Relaxed structures: Cd3HgZnS5

One point defect at a time was put into Cd3HgZnS5: Zn-on-Cd antisite (site 1 of 3); Cd vacancy (site 3 of 3). The perfect cell has 30 atoms. Its lattice was held, and the atoms relaxed.

Cd3HgZnS5 (P1), relaxed in r2SCAN:
30
Lattice="-1.5749 4.0735 5.5775 1.5749 8.1469 -5.5775 -10.6568 -2.0367 -0.0074" pbc="T T T"
Cd -5.069 6.111 -4.445
S 1.001 6.11 -4.179
Zn -1.19 6.11 -3.359
S -5.511 4.074 -3.008
S -5.511 8.147 -3.008
Hg -7.962 4.073 -2.28
Hg -7.962 8.146 -2.28
S -1.524 4.074 -2.153
S -1.524 8.147 -2.153
Cd -3.846 4.074 -1.093
Cd -3.846 8.147 -1.093
S -8.318 2.036 -0.766
S -8.318 6.11 -0.766
Cd -0.089 4.073 -0.043
Cd -0.089 8.147 -0.043
S -4.214 2.037 0.381
S -4.214 6.111 0.381
S -4.214 10.184 0.381
Cd -6.644 2.037 1.133
Cd -6.644 6.111 1.133
S -0.574 2.036 1.399
S -0.574 6.11 1.399
Zn -2.765 2.037 2.219
Zn -2.765 6.11 2.219
S -7.086 4.074 2.569
Hg -9.537 4.073 3.297
S -3.099 4.074 3.424
Cd -5.421 4.074 4.485
S -9.893 2.036 4.811
Cd -1.664 4.073 5.534

Cd3HgZnS5 (P1), relaxed in PBEsol:
30
Lattice="-1.5626 4.0419 5.531 1.5626 8.0839 -5.531 -10.5576 -2.021 -0.0028" pbc="T T T"
Cd -5.02 6.064 -4.405
S 1.001 6.062 -4.143
Zn -1.177 6.063 -3.329
S -5.461 4.043 -2.985
S -5.461 8.084 -2.985
Hg -7.885 4.041 -2.249
Hg -7.885 8.083 -2.249
S -1.509 4.042 -2.132
S -1.509 8.084 -2.132
Cd -3.812 4.042 -1.085
Cd -3.812 8.084 -1.085
S -8.24 2.02 -0.759
S -8.24 6.062 -0.759
Cd -0.089 4.041 -0.04
Cd -0.089 8.083 -0.04
S -4.178 2.021 0.373
S -4.178 6.063 0.373
S -4.178 10.105 0.373
Cd -6.583 2.022 1.126
Cd -6.583 6.064 1.126
S -0.561 2.02 1.388
S -0.561 6.062 1.388
Zn -2.74 2.021 2.202
Zn -2.74 6.063 2.202
S -7.023 4.043 2.546
Hg -9.447 4.041 3.282
S -3.072 4.042 3.399
Cd -5.375 4.042 4.446
S -9.803 2.02 4.772
Cd -1.652 4.041 5.491

A neutral Zn-on-Cd antisite (site 1 of 3) in Cd3HgZnS5 (P1), 30-atom cell, relaxed in r2SCAN:
30
Lattice="-1.5749 4.0735 5.5775 1.5749 8.1469 -5.5775 -10.6568 -2.0367 -0.0074" pbc="T T T"
Cd -5.149 6.118 -4.462
S 1.002 6.241 -4.29
Zn -1.189 6.14 -3.394
S -5.518 4.073 -3.01
S -5.549 8.162 -3.005
Hg -8.004 4.099 -2.346
Hg -8.022 8.151 -2.292
S -1.492 4.093 -2.171
S -1.535 8.147 -2.141
Cd -3.825 4.085 -1.109
Cd -3.871 8.137 -1.082
S -8.299 2.066 -0.789
S -8.317 6.104 -0.764
Cd -0.07 4.044 -0.043
Cd -0.09 8.169 -0.028
S -4.186 2.056 0.397
S -4.198 6.093 0.416
S -4.267 10.187 0.38
Cd -6.63 2.049 1.129
Cd -6.645 6.094 1.146
S -0.546 1.91 1.292
S -0.54 6.099 1.4
Zn -2.716 2.026 2.228
Zn -2.723 6.092 2.251
S -7.071 4.063 2.611
Hg -9.533 4.039 3.355
S -2.979 4.056 3.533
Cd -5.358 4.077 4.505
S -10.07 2.011 4.847
Zn -1.673 4.073 5.527

A neutral Zn-on-Cd antisite (site 1 of 3) in Cd3HgZnS5 (P1), 30-atom cell, relaxed in PBEsol:
30
Lattice="-1.5626 4.0419 5.531 1.5626 8.0839 -5.531 -10.5576 -2.021 -0.0028" pbc="T T T"
Cd -5.096 6.071 -4.423
S 1.003 6.189 -4.247
Zn -1.174 6.091 -3.363
S -5.467 4.042 -2.987
S -5.496 8.098 -2.982
Hg -7.922 4.066 -2.309
Hg -7.94 8.088 -2.262
S -1.48 4.06 -2.149
S -1.521 8.085 -2.121
Cd -3.793 4.053 -1.099
Cd -3.836 8.075 -1.074
S -8.223 2.048 -0.781
S -8.241 6.058 -0.757
Cd -0.072 4.013 -0.039
Cd -0.091 8.106 -0.025
S -4.151 2.039 0.389
S -4.163 6.047 0.407
S -4.228 10.108 0.373
Cd -6.569 2.033 1.122
Cd -6.585 6.047 1.139
S -0.535 1.899 1.287
S -0.531 6.053 1.388
Zn -2.692 2.013 2.213
Zn -2.701 6.044 2.234
S -7.01 4.032 2.586
Hg -9.446 4.009 3.333
S -2.957 4.025 3.505
Cd -5.316 4.045 4.465
S -9.971 1.996 4.805
Zn -1.659 4.041 5.485

A neutral Cd vacancy (site 3 of 3) in Cd3HgZnS5 (P1), 30-atom cell, relaxed in r2SCAN:
29
Lattice="-1.5749 4.0735 5.5775 1.5749 8.1469 -5.5775 -10.6568 -2.0367 -0.0074" pbc="T T T"
Cd -4.985 6.153 -4.424
S 0.994 6.103 -4.166
Zn -1.254 6.16 -3.394
S -5.535 4.083 -3.008
S -5.377 8.124 -2.892
Hg -7.788 8.122 -2.355
Hg -7.967 4.101 -2.249
S -1.611 8.146 -2.191
S -1.539 4.09 -2.146
Cd -3.869 4.172 -1.059
S -8.373 6.144 -0.762
S -8.306 2.031 -0.74
Cd -0.219 8.149 -0.112
Cd -0.107 4.079 -0.041
S -4.201 2.043 0.349
S -4.22 6.213 0.348
S -4.2 10.078 0.327
Cd -6.601 6.13 1.101
Cd -6.617 1.972 1.201
S -0.541 2.031 1.426
S -0.587 6.123 1.414
Zn -2.781 1.981 2.231
Zn -2.836 6.12 2.183
S -7.092 4.08 2.552
Hg -9.541 4.055 3.314
S -3.106 4.062 3.419
Cd -5.437 3.992 4.518
S -9.864 2.008 4.819
Cd -1.654 4.063 5.527

A neutral Cd vacancy (site 3 of 3) in Cd3HgZnS5 (P1), 30-atom cell, relaxed in PBEsol:
29
Lattice="-1.5626 4.0419 5.531 1.5626 8.0839 -5.531 -10.5576 -2.021 -0.0028" pbc="T T T"
Cd -4.933 6.116 -4.381
S 0.991 6.055 -4.132
Zn -1.246 6.118 -3.365
S -5.48 4.052 -2.989
S -5.31 8.062 -2.847
Hg -7.712 8.063 -2.314
Hg -7.888 4.065 -2.225
S -1.624 8.083 -2.161
S -1.528 4.059 -2.128
Cd -3.839 4.14 -1.045
S -8.29 6.094 -0.755
S -8.229 2.014 -0.734
Cd -0.212 8.087 -0.116
Cd -0.108 4.047 -0.04
S -4.168 2.027 0.345
S -4.179 6.189 0.32
S -4.163 9.978 0.307
Cd -6.531 6.078 1.094
Cd -6.561 1.949 1.196
S -0.527 2.015 1.418
S -0.578 6.078 1.4
Zn -2.753 1.963 2.218
Zn -2.817 6.071 2.161
S -7.025 4.047 2.53
Hg -9.45 4.025 3.292
S -3.083 4.031 3.393
Cd -5.394 3.958 4.49
S -9.772 1.995 4.782
Cd -1.642 4.033 5.483
